Relaxed structures: GeO2

Biaxial strain was applied to GeO2 in the (0001) plane. Positive strain is tensile. The atoms and the rest of the lattice relaxed, so that the only stress is the imposed one.

GeO2 (P3221), -1.2% biaxial strain in the (0001) plane, relaxed in PBE (VASP):
{"group": "P3_221", "cell": {"a": 5.027, "c": 5.801}, "sites": [["Ge", "3b", 0, 0.4536, "5/6"], ["O", "6c", 0.093, 0.6979, 0.0761]]}

GeO2 (P3221), +1.2% biaxial strain in the (0001) plane, relaxed in PBE (VASP):
{"group": "P3_221", "cell": {"a": 5.149, "c": 5.731}, "sites": [["Ge", "3b", 0, 0.4572, "5/6"], ["O", "6c", 0.1051, 0.7056, 0.0738]]}

GeO2 (P3221), +2.4% biaxial strain in the (0001) plane, relaxed in PBE (VASP):
{"group": "P3_221", "cell": {"a": 5.21, "c": 5.696}, "sites": [["Ge", "3b", 0, 0.4593, "5/6"], ["O", "6c", 0.1111, 0.7098, 0.0723]]}

GeO2 (P3221), +2.4% biaxial strain in the (0001) plane, other dimensions held, relaxed in PBE (VASP):
{"group": "P3_221", "cell": {"a": 5.21, "c": 5.766}, "sites": [["Ge", "3b", 0, 0.4611, "5/6"], ["O", "6c", 0.1136, 0.7114, 0.07]]}
